Monoclinic Cu3Al2GaSe6 from first principles

This crystal was built from CuAlSe2 (P-4m2) by replacing 33.3% of the Al by In in an ordered pattern, then replacing In by Ga.

The geometry is from HSE06+D3 (VASP, 500 eV cutoff) under symmetry constraints. Values from r2SCAN+D3(BJ) (our DFT code) and the machine-learned potential PET-OMat-S+D3(BJ) follow a separate relaxation.

Computing times, on virtual CPUs of a shared AMD EPYC server
Method | k-points | One run
HSE06+D3 (VASP) | 3×3×2 | not given
r2SCAN+D3(BJ) (our DFT code) | 5×5×3 | 1.9 min on 1 CPU
r2SCAN+D3(BJ)-ATM (our DFT code) | 5×5×3 | 71 s on 1 CPU
r2SCAN0 (our DFT code) | 3×3×2 | 1.8 min on 2 CPUs
PET-OMat-S+D3(BJ) | n/a | under 1 s on 1 CPU
One run is the wall time to compute the 12-atom cell from scratch, at fixed geometry with those k-points, plus any analysis of its bands, orbitals and charges, which differs between methods. Semilocal runs correct the energies, forces and stresses of HSE06+D3 (VASP) for a coarse k-mesh, and a single run's time leaves them out.

HSE06+D3 (VASP): In tests on layered crystals, this functional mostly had a layer's own lattice within 1%, but put the layers 2 to 3% too far apart. The HSE06+D3 k-mesh is coarse, which can put its gap about 0.05 eV off.

The crystal is monoclinic (C2). Its primitive cell in extended XYZ format, in Å:
12
Lattice="3.8905 -3.8905 0 -3.8916 -0.0011 -5.677 3.8951 3.8951 -5.6744" pbc="T T T"
Ga 1.948 -1.946 -5.676
Al 1.954 1.953 -5.674
Al 5.835 1.944 -5.676
Cu 3.885 3.886 -5.677
Cu -0.003 0.004 -5.676
Cu 3.903 0.013 -5.673
Se -0.025 -1.947 -4.162
Se 3.919 -1.941 -4.157
Se 0.004 1.949 -9.842
Se 5.838 0.002 -7.184
Se 1.944 -0.026 -1.518
Se 1.949 0.027 -7.19

Property | HSE06+D3 | r2SCAN+D3(BJ) | PET-OMat-S+D3(BJ)
Band gap (eV) | 1.62 | 1.09 | n/a
Formation energy (eV/atom) | n/a | −0.548 | −0.433
Volume per atom (Å³) | 21.50 | 21.13 | 20.07
Bulk modulus (GPa) | n/a | n/a | 38

In HSE06+D3 the gap is direct; the valence edge is mainly Se p and Cu d. r2SCAN0 typically makes a semiconductor's gap 0.7 eV too wide. The hybrid r2SCAN0 in our DFT code disagrees on the band gap, giving 2.55 eV. Local-orbital LDA in the program GPAW disagrees on the band gap, giving 0.44 eV.

At 0 K, rVV10 in our DFT code finds no imaginary vibration at the zone centre.